HfRuIr6 (P4/mmm)

HfRuIr6 was derived from TiRuIr6 (P4/mmm) by replacing Ti by Hf.

Structure relaxed by r2SCAN in our DFT code. Relaxed separately: the hybrid HSE06 (our DFT code) and PBEsol (our DFT code).

Computing times, on virtual CPUs of a shared AMD EPYC server
Method | k-points | One run
r2SCAN (our DFT code) | 8×8×11 | 91 s on 1 CPU
PBEsol (our DFT code) | 8×8×11 | 51 s on 1 CPU
SCAN (VASP) | 8×8×11 | not given
OFR2 (VASP) | 8×8×11 | not given
HISS (our DFT code) | 7×7×9 | 39 s on 8 CPUs
HSE06 (our DFT code) | 7×7×9 | 44 s on 8 CPUs
One run is the wall time to compute the 8-atom cell from scratch, at fixed geometry with those k-points, plus any analysis of its bands, orbitals and charges, which differs between methods.

The resistivity is only the part that phonons cause in a perfect, ordered crystal, by the Boltzmann equation with harmonic phonons and no thermal expansion. In tests, half of 74 compounds measured 1.1 to 2 times r2SCAN's value, or 1.2 to 2.1 times PBEsol's, in part from their defects. A quarter measured more, carbides often several times as much, and a few about a third less than was computed. Spin-orbit coupling is left out, and can matter with Hf or Ir: in tests with Ta, W, Re, Ir and Pt, leaving it out put the resistivity 4 to 36% low. The mean over directions is the inverse of the mean conductivity, and is near a polycrystal's value. HSE06 tends to make a metal's bands too wide and its moments too large, so a GGA is often nearer to measurement.

data_HfRuIr6
_symmetry_space_group_name_H-M 'P4/mmm'
_symmetry_Int_Tables_number 123
_cell_length_a 5.514
_cell_length_b 5.514
_cell_length_c 3.877
_cell_angle_alpha 90
_cell_angle_beta 90
_cell_angle_gamma 90
loop_
_atom_site_label
_atom_site_fract_x
_atom_site_fract_y
_atom_site_fract_z
Hf1 0 0 0
Ru1 0.5 0.5 0
Ir1 0 0.5 0
Ir2 0.26 0.26 0.5

At 0 K, r2SCAN finds no imaginary vibration in a supercell of 128 atoms.

Property | r2SCAN | HSE06 | PBEsol
Formation energy (eV/atom) | −0.381 | −0.410 | −0.344
Volume per atom (Å³) | 14.73 | 14.55 | 14.54
Resistivity from phonons at 300 K (mean over directions), in μΩ cm | 16.1 | n/a | 15.1
Bulk modulus (GPa) | n/a | n/a | 332

It has no band gap in r2SCAN, and the states at the Fermi level are mainly Ir d and Ru d. It has none in HISS or HSE06 either.